Relaxed structures: Mo4S3Te5

Sheets with different numbers of (001) layers were taken from layered Mo4S3Te5, stacked as in the bulk. Indices refer to the conventional cell of the ordered crystal (Pm). Each sheet stands free in vacuum, and its atoms and in-plane lattice relaxed.

Mo4S3Te5 (Pm), relaxed in PBE+D3(BJ) (GPAW):
{"group": "Pm", "cell": {"a": 6.036, "b": 3.319, "c": 13.393, "beta": 95.76}, "sites": [["Mo", "1a", 0.2481, 0, 0.0105], ["Mo", "1a", 0.6382, 0, 0.4984], ["Mo", "1b", 0.2559, 0.5, 0.509], ["Mo", "1b", 0.8593, 0.5, 0.998], ["S", "1a", 0.6496, 0, 0.0862], ["S", "1b", 0.5006, 0.5, 0.3794], ["S", "1b", 0.8924, 0.5, 0.5869], ["Te", "1a", 0.4006, 0, 0.6591], ["Te", "1a", 0.9463, 0, 0.847], ["Te", "1a", 0.9905, 0, 0.3782], ["Te", "1b", 0.165, 0.5, 0.1606], ["Te", "1b", 0.4535, 0.5, 0.8868]]}

A sheet of Mo4S3Te5 (Pm), 1 layer, relaxed in PBE+D3(BJ) (GPAW):
12
Lattice="3.3084 0 0 0 6.009 0 0 0 23.4927" pbc="T T F"
Te 1.654 0.778 6.463
S 0 3.803 7.46
Mo 0 1.489 8.48
Mo 1.654 5.179 8.654
Te 1.654 2.889 10.147
Te 0 5.906 10.67
Te 0 2.88 13.25
S 1.654 5.915 14.214
Mo 1.654 2.202 15.254
Mo 0 4.509 15.422
Te 0 0.8 17.038
S 1.654 3.824 17.008

A sheet of Mo4S3Te5 (Pm), 2 layers, relaxed in PBE+D3(BJ) (GPAW):
24
Lattice="3.3123 0 0 0 6.0207 0 0 0 36.9108" pbc="T T F"
Te 1.656 0.787 6.472
S 0 3.817 7.473
Mo 0 1.499 8.488
Mo 1.656 5.197 8.662
Te 1.656 2.904 10.147
Te 0 5.925 10.675
Te 0 2.887 13.228
S 1.656 5.942 14.191
Mo 1.656 2.217 15.235
Mo 0 4.53 15.38
Te 0 0.795 16.987
S 1.656 3.863 16.967
Te 1.656 2.159 19.926
S 0 5.177 20.914
Mo 0 2.862 21.931
Mo 1.656 0.536 22.097
Te 1.656 4.261 23.592
Te 0 1.261 24.112
Te 0 4.25 26.666
S 1.656 1.271 27.631
Mo 1.656 3.57 28.667
Mo 0 5.885 28.833
Te 0 2.165 30.448
S 1.656 5.195 30.417
